Relaxed structures: SnGeSeTe

In SnGeSeTe, every Ge atom was replaced by Zn, Cd, Hg or Pb. Each began in the structure of SnGeSeTe, and the atoms and the lattice relaxed within its symmetry.

SnGeSeTe (P4mm), relaxed in r2SCAN (VASP):
{"group": "P4mm", "cell": {"a": 4.243, "c": 6.245}, "sites": [["Ge", "1b", 0.5, 0.5, 0.04], ["Se", "1b", 0.5, 0.5, 0.4496], ["Sn", "1a", 0, 0, 0.4897], ["Te", "1a", 0, 0, 0.9788]]}

SnGeSeTe (started in P4mm), relaxed in LDA (CP2K):
{"group": "Pm", "cell": {"a": 4.167, "b": 4.167, "c": 6.1, "beta": 90.07}, "sites": [["Ge", "1a", 0.9784, 0, 0.0357], ["Se", "1a", 0.9795, 0, 0.4551], ["Sn", "1b", 0.4786, 0.5, 0.4905], ["Te", "1b", 0.4795, 0.5, 0.9766]]}

SnZnSeTe (Pm), relaxed in PBEsol (Quantum ESPRESSO):
{"group": "Pm", "cell": {"a": 4.257, "b": 4.192, "c": 6.337, "beta": 98.0}, "sites": [["Se", "1a", 0.1076, 0, 0.4526], ["Sn", "1b", 0.5636, 0.5, 0.4723], ["Te", "1b", 0.5465, 0.5, 0.945], ["Zn", "1a", 0.8662, 0, 0.0881]]}

SnZnSeTe (Pm), relaxed in PBE (GPAW):
{"group": "Pm", "cell": {"a": 4.508, "b": 4.263, "c": 6.561, "beta": 100.82}, "sites": [["Se", "1a", 0.1211, 0, 0.4479], ["Sn", "1b", 0.5429, 0.5, 0.4765], ["Te", "1b", 0.5638, 0.5, 0.9416], ["Zn", "1a", 0.8562, 0, 0.092]]}

SnZnSeTe (Pm), relaxed in LDA (CP2K):
{"group": "Pm", "cell": {"a": 4.217, "b": 4.152, "c": 6.295, "beta": 97.91}, "sites": [["Se", "1a", 0.1026, 0, 0.4528], ["Sn", "1b", 0.5546, 0.5, 0.4758], ["Te", "1b", 0.5495, 0.5, 0.9458], ["Zn", "1a", 0.8773, 0, 0.0835]]}

SnCdSeTe (started in P4mm), unstable to distortion according to a learned potential, relaxed in LDA (CP2K):
{"group": "Pm", "cell": {"a": 4.147, "b": 4.147, "c": 6.126, "beta": 90.07}, "sites": [["Cd", "1a", 0.021, 0, 0.0289], ["Se", "1a", 0.0227, 0, 0.4774], ["Sn", "1b", 0.5187, 0.5, 0.4857], ["Te", "1b", 0.5216, 0.5, 0.9661]]}

SnHgSeTe (Pm), unstable to distortion according to a learned potential, relaxed in PBEsol (Quantum ESPRESSO):
{"group": "Pm", "cell": {"a": 4.154, "b": 4.148, "c": 6.257, "beta": 90.64}, "sites": [["Hg", "1a", 0.0167, 0, 0.0253], ["Se", "1a", 0.0333, 0, 0.4811], ["Sn", "1b", 0.5166, 0.5, 0.4843], ["Te", "1b", 0.5174, 0.5, 0.9673]]}

SnHgSeTe (Pm), unstable to distortion according to a learned potential, relaxed in PBE (GPAW):
{"group": "Pm", "cell": {"a": 4.274, "b": 4.207, "c": 6.467, "beta": 92.04}, "sites": [["Hg", "1a", 0.0108, 0, 0.0334], ["Se", "1a", 0.0537, 0, 0.4748], ["Sn", "1b", 0.5048, 0.5, 0.4904], ["Te", "1b", 0.5147, 0.5, 0.9595]]}

SnHgSeTe (Pm), unstable to distortion according to a learned potential, relaxed in r2SCAN (VASP):
{"group": "Pm", "cell": {"a": 4.256, "b": 4.167, "c": 6.416, "beta": 92.2}, "sites": [["Hg", "1a", 0.0112, 0, 0.0285], ["Se", "1a", 0.0571, 0, 0.4754], ["Sn", "1b", 0.4996, 0.5, 0.4927], ["Te", "1b", 0.516, 0.5, 0.9614]]}

SnHgSeTe (Pm), unstable to distortion according to a learned potential, relaxed in LDA (CP2K):
{"group": "Pm", "cell": {"a": 4.153, "b": 4.118, "c": 6.217, "beta": 91.36}, "sites": [["Hg", "1a", 0.0168, 0, 0.0268], ["Se", "1a", 0.0429, 0, 0.4785], ["Sn", "1b", 0.506, 0.5, 0.4876], ["Te", "1b", 0.5184, 0.5, 0.9651]]}

SnPbSeTe (Pmm2), relaxed in PBEsol (Quantum ESPRESSO):
{"group": "Pmm2", "cell": {"a": 4.372, "b": 6.194, "c": 4.498}, "sites": [["Pb", "1a", 0, 0, 0.0246], ["Se", "1b", 0, 0.5, 0.0552], ["Sn", "1d", 0.5, 0.5, 0.47], ["Te", "1c", 0.5, 0, 0.5342]]}

SnCdSeTe (Pm), held on the lattice of SnGeSeTe, relaxed in PBEsol (Quantum ESPRESSO):
{"group": "Pm", "cell": {"a": 4.189, "b": 4.189, "c": 6.143, "beta": 90.0}, "sites": [["Cd", "1a", 0.0212, 0, 0.9715], ["Se", "1a", 0.0217, 0, 0.5204], ["Sn", "1b", 0.5198, 0.5, 0.518], ["Te", "1b", 0.5214, 0.5, 0.0322]]}
